Relaxed structures: LaSc5Zn4

The outermost plane of Sc on both faces of a (101) film of LaSc5Zn4 was replaced by Mg, Zr or Hf. The film has 30 atoms in its cell. They relaxed, at the in-plane lattice that an earlier step gave it.

A (101) film of LaSc5Zn4, about 10 Å thick (on the ordered crystal's own axes), relaxed in PBEsol:
30
Lattice="18.5144 0 0 0 3.3227 0 0 0 22.2143" pbc="T T F"
Zn 10.935 0 6.69
Sc 2.145 1.661 6.769
Zn 13.802 0 7.244
Sc 5.416 1.661 7.372
La 17.743 0 7.588
Sc 8.797 1.661 7.849
Zn 3.479 0 8.563
Sc 11.977 1.661 8.599
Zn 6.853 0 9.089
Sc 15.104 1.661 9.159
Zn 9.96 0 9.816
Sc 1.472 1.661 9.773
Sc 4.872 1.661 10.431
Zn 13.294 0 10.594
La 17.322 0 11.107
Sc 8.065 1.661 11.107
Zn 2.836 0 11.62
Sc 11.258 1.661 11.784
Zn 6.169 0 12.398
Sc 14.658 1.661 12.441
Zn 9.277 0 13.126
Sc 1.026 1.661 13.055
Sc 4.153 1.661 13.615
Zn 12.65 0 13.651
Sc 7.332 1.661 14.365
La 16.901 0 14.627
Sc 10.713 1.661 14.842
Zn 2.327 0 14.971
Sc 13.984 1.661 15.445
Zn 5.195 0 15.525

A (101) film of LaSc5Zn4, about 10 Å thick (on the ordered crystal's own axes), relaxed in r2SCAN:
30
Lattice="18.5144 0 0 0 3.3227 0 0 0 22.2143" pbc="T T F"
Zn 10.968 0 6.589
Sc 2.149 1.661 6.664
Zn 13.816 0 7.175
Sc 5.462 1.661 7.276
La 17.685 0 7.471
Sc 8.822 1.661 7.794
Zn 3.527 0 8.437
Sc 11.967 1.661 8.536
Zn 6.876 0 9.03
Sc 15.071 1.661 9.139
Sc 1.552 1.661 9.736
Zn 9.974 0 9.805
Sc 4.877 1.661 10.39
Zn 13.272 0 10.581
La 17.322 0 11.107
Sc 8.065 1.661 11.107
Zn 2.857 0 11.634
Sc 11.253 1.661 11.824
Zn 6.155 0 12.409
Sc 14.578 1.661 12.479
Sc 1.059 1.661 13.075
Zn 9.253 0 13.185
Sc 4.162 1.661 13.678
Zn 12.603 0 13.777
Sc 7.307 1.661 14.42
La 16.958 0 14.743
Sc 10.667 1.661 14.938
Zn 2.313 0 15.039
Zn 5.161 0 15.625
Sc 13.98 1.661 15.55

A (101) film of LaSc5Zn4, about 10 Å thick (on the ordered crystal's own axes), with Mg for the outermost Sc, relaxed in PBEsol:
30
Lattice="18.5144 0 0 0 3.3227 0 0 0 21.8335" pbc="T T F"
Zn 11.018 0 6.546
Mg 2.194 1.661 6.559
Zn 13.878 0 7.128
Sc 5.47 1.661 7.142
La 17.601 0 7.386
Sc 8.848 1.661 7.656
Zn 3.532 0 8.379
Sc 12.01 1.661 8.492
Zn 6.898 0 8.88
Sc 15.101 1.661 9.058
Sc 1.396 1.661 9.541
Zn 9.967 0 9.65
Sc 4.892 1.661 10.203
Zn 13.298 0 10.522
La 17.322 0 10.917
Sc 8.065 1.661 10.917
Zn 2.831 0 11.311
Sc 11.237 1.661 11.63
Zn 6.162 0 12.183
Sc 14.733 1.661 12.292
Sc 1.029 1.661 12.776
Zn 9.231 0 12.954
Sc 4.119 1.661 13.341
Zn 12.597 0 13.455
Sc 7.281 1.661 14.177
La 17.043 0 14.447
Zn 2.252 0 14.705
Sc 10.659 1.661 14.691
Zn 5.111 0 15.288
Mg 13.935 1.661 15.274

A (101) film of LaSc5Zn4, about 10 Å thick (on the ordered crystal's own axes), with Mg for the outermost Sc, relaxed in r2SCAN:
30
Lattice="18.5144 0 0 0 3.3227 0 0 0 21.8335" pbc="T T F"
Zn 11.022 0 6.441
Mg 2.227 1.661 6.468
Zn 13.894 0 7.033
Sc 5.504 1.661 7.056
La 17.624 0 7.278
Sc 8.857 1.661 7.614
Zn 3.568 0 8.264
Sc 12.001 1.661 8.414
Zn 6.896 0 8.84
Sc 15.084 1.661 8.997
Sc 1.472 1.661 9.524
Zn 9.987 0 9.641
Sc 4.877 1.661 10.181
Zn 13.291 0 10.469
La 17.322 0 10.917
Sc 8.065 1.661 10.917
Zn 2.838 0 11.365
Sc 11.252 1.661 11.652
Zn 6.142 0 12.193
Sc 14.657 1.661 12.31
Sc 1.045 1.661 12.837
Zn 9.234 0 12.993
Sc 4.128 1.661 13.42
Zn 12.561 0 13.569
Sc 7.272 1.661 14.22
La 17.02 0 14.555
Zn 2.235 0 14.8
Sc 10.625 1.661 14.777
Zn 5.108 0 15.393
Mg 13.902 1.661 15.366

A (101) film of LaSc5Zn4, about 10 Å thick (on the ordered crystal's own axes), with Zr for the outermost Sc, relaxed in PBEsol:
30
Lattice="18.5144 0 0 0 3.3227 0 0 0 21.8335" pbc="T T F"
Zn 10.832 0 6.435
Zr 2.215 1.661 6.66
Zn 13.712 0 6.949
Sc 5.298 1.661 7.208
La 18.045 0 7.422
Sc 8.704 1.661 7.63
Sc 11.931 1.661 8.306
Zn 3.46 0 8.556
Sc 15.126 1.661 8.823
Zn 6.776 0 8.91
Zn 9.922 0 9.551
Sc 1.494 1.661 9.726
Zn 13.295 0 10.275
Sc 4.866 1.661 10.351
La 17.322 0 10.917
Sc 8.065 1.661 10.917
Sc 11.264 1.661 11.482
Zn 2.834 0 11.559
Sc 14.635 1.661 12.107
Zn 6.207 0 12.282
Zn 9.353 0 12.923
Sc 1.003 1.661 13.01
Zn 12.669 0 13.277
Sc 4.199 1.661 13.527
Sc 7.425 1.661 14.204
La 16.598 0 14.412
Sc 10.831 1.661 14.626
Zn 2.417 0 14.885
Zr 13.914 1.661 15.174
Zn 5.297 0 15.399

A (101) film of LaSc5Zn4, about 10 Å thick (on the ordered crystal's own axes), with Zr for the outermost Sc, relaxed in r2SCAN:
30
Lattice="18.5144 0 0 0 3.3227 0 0 0 21.8335" pbc="T T F"
Zn 10.871 0 6.338
Zr 2.213 1.661 6.543
Zn 13.729 0 6.875
Sc 5.336 1.661 7.121
La 18.005 0 7.332
Sc 8.734 1.661 7.573
Sc 11.933 1.661 8.248
Zn 3.484 0 8.451
Zn 6.802 0 8.848
Sc 15.091 1.661 8.803
Zn 9.934 0 9.54
Sc 1.533 1.661 9.676
Zn 13.285 0 10.275
Sc 4.872 1.661 10.312
La 17.322 0 10.917
Sc 8.065 1.661 10.917
Sc 11.257 1.661 11.521
Zn 2.844 0 11.558
Sc 14.596 1.661 12.158
Zn 6.195 0 12.294
Zn 9.328 0 12.985
Sc 1.038 1.661 13.031
Zn 12.645 0 13.382
Sc 4.196 1.661 13.585
Sc 7.395 1.661 14.261
La 16.638 0 14.502
Sc 10.793 1.661 14.712
Zn 2.4 0 14.959
Zr 13.916 1.661 15.29
Zn 5.259 0 15.495

A (101) film of LaSc5Zn4, about 10 Å thick (on the ordered crystal's own axes), with Hf for the outermost Sc, relaxed in PBEsol:
30
Lattice="18.5144 0 0 0 3.3227 0 0 0 21.8335" pbc="T T F"
Zn 10.832 0 6.431
Hf 2.224 1.661 6.694
Zn 13.692 0 6.944
Sc 5.308 1.661 7.21
La 18.073 0 7.42
Sc 8.707 1.661 7.628
Sc 11.92 1.661 8.307
Zn 3.463 0 8.552
Sc 15.11 1.661 8.817
Zn 6.781 0 8.911
Zn 9.918 0 9.552
Sc 1.501 1.661 9.731
Zn 13.288 0 10.267
Sc 4.87 1.661 10.349
La 17.322 0 10.917
Sc 8.065 1.661 10.917
Sc 11.26 1.661 11.485
Zn 2.841 0 11.567
Sc 14.628 1.661 12.102
Zn 6.212 0 12.281
Zn 9.348 0 12.923
Sc 1.019 1.661 13.016
Zn 12.666 0 13.281
Sc 4.209 1.661 13.526
Sc 7.422 1.661 14.205
La 16.57 0 14.414
Sc 10.821 1.661 14.624
Zn 2.437 0 14.889
Hf 13.905 1.661 15.14
Zn 5.298 0 15.403

A (101) film of LaSc5Zn4, about 10 Å thick (on the ordered crystal's own axes), with Hf for the outermost Sc, relaxed in r2SCAN:
30
Lattice="18.5144 0 0 0 3.3227 0 0 0 21.8335" pbc="T T F"
Zn 10.868 0 6.337
Hf 2.218 1.661 6.587
Zn 13.71 0 6.87
Sc 5.343 1.661 7.121
La 18.038 0 7.323
Sc 8.734 1.661 7.572
Sc 11.923 1.661 8.25
Zn 3.486 0 8.443
Zn 6.804 0 8.849
Sc 15.08 1.661 8.795
Zn 9.931 0 9.542
Sc 1.538 1.661 9.679
Zn 13.28 0 10.268
Sc 4.873 1.661 10.308
La 17.322 0 10.917
Sc 8.065 1.661 10.917
Sc 11.256 1.661 11.526
Zn 2.849 0 11.566
Sc 14.591 1.661 12.154
Zn 6.198 0 12.291
Zn 9.325 0 12.985
Sc 1.049 1.661 13.038
Zn 12.643 0 13.39
Sc 4.206 1.661 13.583
Sc 7.395 1.661 14.261
La 16.605 0 14.51
Sc 10.786 1.661 14.712
Zn 2.419 0 14.964
Hf 13.911 1.661 15.246
Zn 5.262 0 15.497
